Relaxed structures: Fe2NiZnN

In Fe2NiZnN, every N atom was replaced by C or P. Each began in the structure of Fe2NiZnN, and the atoms and the lattice relaxed within its symmetry.

Fe2NiZnN (P4/mmm), spin-polarized, relaxed in PBEsol (VASP):
{"group": "P4/mmm", "cell": {"a": 3.709, "c": 3.77}, "sites": [["Fe", "2e", 0, 0.5, 0.5], ["N", "1b", 0, 0, 0.5], ["Ni", "1a", 0, 0, 0], ["Zn", "1c", 0.5, 0.5, 0]]}

Fe2NiZnN (P4/mmm), spin-polarized, relaxed in SOGGA (VASP):
{"group": "P4/mmm", "cell": {"a": 3.7, "c": 3.757}, "sites": [["Fe", "2e", 0, 0.5, 0.5], ["N", "1b", 0, 0, 0.5], ["Ni", "1a", 0, 0, 0], ["Zn", "1c", 0.5, 0.5, 0]]}

Fe2NiZnP (P4/mmm), spin-polarized, not the ground state, unstable to distortion according to a learned potential, relaxed in SOGGA (VASP):
{"group": "P4/mmm", "cell": {"a": 4.098, "c": 4.073}, "sites": [["Fe", "2e", 0, 0.5, 0.5], ["Ni", "1a", 0, 0, 0], ["P", "1b", 0, 0, 0.5], ["Zn", "1c", 0.5, 0.5, 0]]}

Fe2NiZnC (P4/mmm), held on the lattice of Fe2NiZnN, spin-polarized, relaxed in PBEsol (VASP):
{"group": "P4/mmm", "cell": {"a": 3.709, "c": 3.77}, "sites": [["C", "1b", 0, 0, 0.5], ["Fe", "2e", 0, 0.5, 0.5], ["Ni", "1a", 0, 0, 0], ["Zn", "1c", 0.5, 0.5, 0]]}
